Relaxed structures: Sc2Si2O7

Biaxial strain was applied to Sc2Si2O7 in the (001) plane. Positive strain is tensile. The atoms and the rest of the lattice relaxed, so that the only stress is the imposed one.

Sc2Si2O7 (C2/m), +3% biaxial strain in the (001) plane, relaxed in PBE (Quantum ESPRESSO):
{"group": "C2/m", "cell": {"a": 6.75, "b": 8.835, "c": 4.615, "beta": 103.93}, "sites": [["O", "2c", 0, 0, 0.5], ["O", "4i", 0.1079, 0.5, 0.2802], ["O", "8j", 0.2303, 0.1547, 0.2055], ["Sc", "4g", 0, 0.3125, 0], ["Si", "4i", 0.2168, 0, 0.4007]]}

Sc2Si2O7 (C2/m), +3% biaxial strain in the (001) plane, other dimensions held, relaxed in PBE (Quantum ESPRESSO):
{"group": "C2/m", "cell": {"a": 6.75, "b": 8.835, "c": 4.741, "beta": 103.29}, "sites": [["O", "2c", 0, 0, 0.5], ["O", "4i", 0.1094, 0.5, 0.2822], ["O", "8j", 0.2307, 0.1544, 0.2075], ["Sc", "4g", 0, 0.3128, 0], ["Si", "4i", 0.2182, 0, 0.4032]]}
